Relaxed structures: TiFeCuAl

One point defect at a time was put into TiFeCuAl: Cu-on-Ti antisite; Cu-on-Fe antisite. The perfect cell has 32 atoms. Its lattice was held, and the atoms relaxed.

TiFeCuAl (F-43m), relaxed in r2SCAN:
{"group": "F-43m", "cell": {"a": 5.88}, "sites": [["Al", "4b", 0, 0, 0.5], ["Cu", "4c", 0.25, 0.25, 0.25], ["Fe", "4d", 0.25, 0.25, 0.75], ["Ti", "4a", 0, 0, 0]]}

A neutral Cu-on-Ti antisite in TiFeCuAl (F-43m), 32-atom cell, spin-polarized, relaxed in r2SCAN:
{"group": "F-43m", "cell": {"a": 11.76}, "sites": [["Al", "4c", 0.25, 0.25, 0.25], ["Al", "4d", 0.25, 0.25, 0.75], ["Al", "24f", 0, 0, 0.2516], ["Cu", "4a", 0, 0, 0], ["Cu", "16e", 0.1225, 0.1225, 0.8775], ["Cu", "16e", 0.1251, 0.1251, 0.3749], ["Fe", "16e", 0.1222, 0.1222, 0.1222], ["Fe", "16e", 0.1249, 0.1249, 0.6249], ["Ti", "4b", 0, 0, 0.5], ["Ti", "24g", 0.0011, 0.25, 0.75]]}

A neutral Cu-on-Ti antisite in TiFeCuAl (F-43m), 32-atom cell, spin-polarized, relaxed in PBEsol:
{"group": "F-43m", "cell": {"a": 11.713}, "sites": [["Al", "4c", 0.25, 0.25, 0.25], ["Al", "4d", 0.25, 0.25, 0.75], ["Al", "24f", 0, 0, 0.2509], ["Cu", "4a", 0, 0, 0], ["Cu", "16e", 0.1224, 0.1224, 0.8776], ["Cu", "16e", 0.1239, 0.1239, 0.3761], ["Fe", "16e", 0.123, 0.123, 0.123], ["Fe", "16e", 0.1251, 0.1251, 0.6251], ["Ti", "4b", 0, 0, 0.5], ["Ti", "24g", 0.0017, 0.25, 0.25]]}

A neutral Cu-on-Fe antisite in TiFeCuAl (F-43m), 32-atom cell, relaxed in r2SCAN:
{"group": "F-43m", "cell": {"a": 11.76}, "sites": [["Al", "16e", 0.1242, 0.1242, 0.8758], ["Al", "16e", 0.1252, 0.1252, 0.3748], ["Cu", "4a", 0, 0, 0], ["Cu", "4b", 0, 0, 0.5], ["Cu", "4d", 0.25, 0.25, 0.75], ["Cu", "24g", 0.0016, 0.25, 0.25], ["Fe", "4c", 0.25, 0.25, 0.25], ["Fe", "24f", 0, 0, 0.2498], ["Ti", "16e", 0.1222, 0.1222, 0.6222], ["Ti", "16e", 0.1254, 0.1254, 0.1254]]}

A neutral Cu-on-Fe antisite in TiFeCuAl (F-43m), 32-atom cell, relaxed in PBEsol:
{"group": "F-43m", "cell": {"a": 11.713}, "sites": [["Al", "16e", 0.1241, 0.1241, 0.8759], ["Al", "16e", 0.1253, 0.1253, 0.3747], ["Cu", "4a", 0, 0, 0], ["Cu", "4b", 0, 0, 0.5], ["Cu", "4d", 0.25, 0.25, 0.75], ["Cu", "24g", 0.0012, 0.25, 0.25], ["Fe", "4c", 0.25, 0.25, 0.25], ["Fe", "24f", 0, 0, 0.2501], ["Ti", "16e", 0.1223, 0.1223, 0.6223], ["Ti", "16e", 0.1254, 0.1254, 0.1254]]}
